Magnetic moments of Ba3NdCoO6 (R-3c)

The starting structure is that of Sr3SmRhO6 (R-3c), with Sm replaced by Nd, Rh replaced by Co, and Sr replaced by Ba.

VASP relaxed the atoms and the lattice in PBE+U, with PBE PAW potentials (O, Co, Ba_sv_GW, Nd_3), a 520 eV cutoff, Gaussian smearing of 0.05 eV, U = 3.32 eV on Co d and 3×3×3 k-points along the computed cell's own vectors. r2SCAN was run once at that geometry, with no U, from the same starting spins. The spins are collinear and spin–orbit coupling is left out, so no moment has an orbital part. An atom's moment is the part within a sphere round it, so the atoms' moments needn't add up to the cell's.

Computing times, on virtual CPUs of a shared Intel Xeon server
Method | k-points | Work | Runs | Total CPU time
PBE+U (VASP) | 3×3×3 | 1 cell of 22 atoms, relaxed | 9 | 95 min
r2SCAN (VASP) | 3×3×3 | 1 cell of 22 atoms, fixed geometry | 1 | 29 min
A total includes any relaxation, mostly from another method's geometry, and further runs for band edges, spin states, other properties or references, whose cells and meshes can differ.

The 4f electrons of Nd are frozen in the core, as in Nd³⁺, so no computed moment includes theirs. By Hund's rules the free ion has 3.27 μB, from spin and orbit together, and a crystal's field can lower that. The PBE+U formation energy is against the pure elements, each relaxed by the same method but with no U on Co. It includes the fitted corrections of Wang et al. (2021) that the Materials Project uses: −0.687 eV for each O and −1.638 eV for each Co. In a test on known compounds, such values lay typically 0.05 eV per atom from measured enthalpies, and over 0.18 in one case of ten. It doesn't show whether the crystal is stable against other compounds.

The crystal is trigonal, R-3c (No. 167, hexagonal axes), with a = 10.335 Å, c = 11.687 Å. These and the sites are of the conventional cell, and the computed one has 22 atoms.

Element | Site | Position | Spin moment in PBE+U, without the 4f electrons of Nd (μB) | Spin moment in r2SCAN, without the 4f electrons of Nd (μB)
O | 36f | 0.1669, 0.0176, 0.1044 | 0.00 | 0.00
Co | 6b | 0, 0, 0 | 0.00 | 0.00
Ba | 18e | 0, 0.3675, 1/4 | 0.00 | 0.00
Nd | 6a | 0, 0, 1/4 | 0.00 | 0.00

Property | Method and value
Net spin moment of the 22-atom cell, without the 4f electrons of Nd | PBE+U gives 0.00 μB, r2SCAN gives 0.00 μB
Formation energy | PBE+U gives −2.785 eV/atom
Volume | PBE+U gives 16.38 Å³ per atom

In PBE+U the state given has no atom with a moment of 0.1 μB or more, and a gap at the computed k-points. Its spins started with sizes of 0.6 μB on Co. The crystal was first relaxed from a start with parallel spins, and one other pattern of signs was then tried at that geometry. That ended with much the same moments as the first. An order that wasn't tried may lie lower. The same was done from high starting moments on Co, which ended 8 meV per atom higher, with up to 3.0 μB on Co. The relaxation kept the symmetry of the atoms and their starting spins. Any distortions of under 0.02 Å were then averaged out.